Relaxed structures: AlBN2

In AlBN2, every Al atom was replaced by Sc, In or Sb. Each began in the structure of AlBN2, and the atoms and the lattice relaxed within its symmetry.

AlBN2 (P3m1), unstable to distortion according to a learned potential, relaxed in LDA (CP2K):
{"group": "P3m1", "cell": {"a": 2.754, "c": 9.292}, "sites": [["Al", "1a", 0, 0, 0.5524], ["Al", "1b", "1/3", "2/3", 0.2724], ["B", "1a", 0, 0, 0.0188], ["B", "1b", "1/3", "2/3", 0.7975], ["N", "1b", "1/3", "2/3", 0.4698], ["N", "1b", "1/3", "2/3", 0.9625], ["N", "1c", "2/3", "1/3", 0.1868], ["N", "1c", "2/3", "1/3", 0.7398]]}

ScBN2 (P3m1), unstable to distortion according to a learned potential, relaxed in LDA (CP2K):
{"group": "P3m1", "cell": {"a": 2.895, "c": 9.79}, "sites": [["B", "1a", 0, 0, 0.0171], ["B", "1b", "1/3", "2/3", 0.8055], ["N", "1b", "1/3", "2/3", 0.4699], ["N", "1b", "1/3", "2/3", 0.9593], ["N", "1c", "2/3", "1/3", 0.1586], ["N", "1c", "2/3", "1/3", 0.7498], ["Sc", "1a", 0, 0, 0.5755], ["Sc", "1b", "1/3", "2/3", 0.2643]]}

InBN2 (P3m1), unstable to distortion according to a learned potential, relaxed in LDA (CP2K):
{"group": "P3m1", "cell": {"a": 2.941, "c": 10.309}, "sites": [["B", "1a", 0, 0, 0.0139], ["B", "1b", "1/3", "2/3", 0.8139], ["In", "1a", 0, 0, 0.5766], ["In", "1b", "1/3", "2/3", 0.2669], ["N", "1b", "1/3", "2/3", 0.466], ["N", "1b", "1/3", "2/3", 0.9579], ["N", "1c", "2/3", "1/3", 0.1437], ["N", "1c", "2/3", "1/3", 0.761]]}

SbBN2 (P3m1), relaxed in rev-vdW-DF2 (Quantum ESPRESSO) (doubtful):
{"group": "P3m1", "cell": {"a": 2.859, "c": 15.208}, "sites": [["B", "1a", 0, 0, 0.9864], ["B", "1b", "1/3", "2/3", 0.7888], ["N", "1b", "1/3", "2/3", 0.4727], ["N", "1b", "1/3", "2/3", 0.9843], ["N", "1c", "2/3", "1/3", 0.1752], ["N", "1c", "2/3", "1/3", 0.7862], ["Sb", "1a", 0, 0, 0.5521], ["Sb", "1b", "1/3", "2/3", 0.2542]]}

SbBN2 (P3m1), relaxed in LDA (CP2K):
{"group": "P3m1", "cell": {"a": 2.836, "c": 14.839}, "sites": [["B", "1a", 0, 0, 0.9882], ["B", "1b", "1/3", "2/3", 0.7896], ["N", "1b", "1/3", "2/3", 0.4688], ["N", "1b", "1/3", "2/3", 0.9858], ["N", "1c", "2/3", "1/3", 0.1752], ["N", "1c", "2/3", "1/3", 0.7868], ["Sb", "1a", 0, 0, 0.5499], ["Sb", "1b", "1/3", "2/3", 0.2556]]}

ScBN2 (P3m1), held on the lattice of AlBN2, relaxed in LDA (CP2K):
{"group": "P3m1", "cell": {"a": 2.754, "c": 9.292}, "sites": [["B", "1a", 0, 0, 0.0213], ["B", "1b", "1/3", "2/3", 0.804], ["N", "1b", "1/3", "2/3", 0.4687], ["N", "1b", "1/3", "2/3", 0.9597], ["N", "1c", "2/3", "1/3", 0.151], ["N", "1c", "2/3", "1/3", 0.7492], ["Sc", "1a", 0, 0, 0.5812], ["Sc", "1b", "1/3", "2/3", 0.265]]}
